Orthorhombic ZrPdSn from first principles

This crystal was derived from ZrCuSn (Pnma) by replacing Cu by Pd.

PBEsol: plane-wave DFT (VASP), gave the structure
PET-OMAD-S: machine-learned potential, relaxed for itself
r2SCAN: meta-GGA DFT (VASP), relaxed for itself

Computing times, on virtual CPUs of a shared Intel Xeon server
Method | k-points | One run
PBEsol (VASP) | 5×7×4 | 4.4 min on 2 CPUs
r2SCAN (VASP) | 5×7×4 | 4.4 min on 16 CPUs
PET-OMAD-S | n/a | under 1 s on 1 CPU
One run is the wall time to compute the 12-atom cell from scratch, at fixed geometry with those k-points, plus any analysis of its bands, orbitals and charges, which differs between methods.

The density of states is a broadened average over interpolated bands, and can be 20% or more from the value at the Fermi level itself. A review of the runs doubts the volume per atom and density of states from r2SCAN (VASP), as this method may have relaxed the cell to another structure than the given one.

Orthorhombic, Pnma (No. 62), with a = 6.488 Å, b = 4.523 Å, c = 7.859 Å
Pd 4c (0.308, 1/4, 0.082)
Zr 4c (0.000, 3/4, 0.228)
Sn 4c (0.234, 1/4, 0.413)

Method | Formation energy (eV/atom) | Volume per atom (Å³) | Bulk modulus (GPa) | Density of states within 0.4 eV of E_F (states/eV per atom)
PBEsol | −0.740 | 19.22 | n/a | 0.68
PET-OMAD-S | −0.753 | 19.15 | 122 | n/a
r2SCAN | n/a | 19.85 | n/a | 0.37

It has no band gap in PBEsol, and the states at the Fermi level are mainly Zr d and Pd d.

At 0 K, PET-OMAD-S finds no imaginary vibration in a supercell of 48 atoms.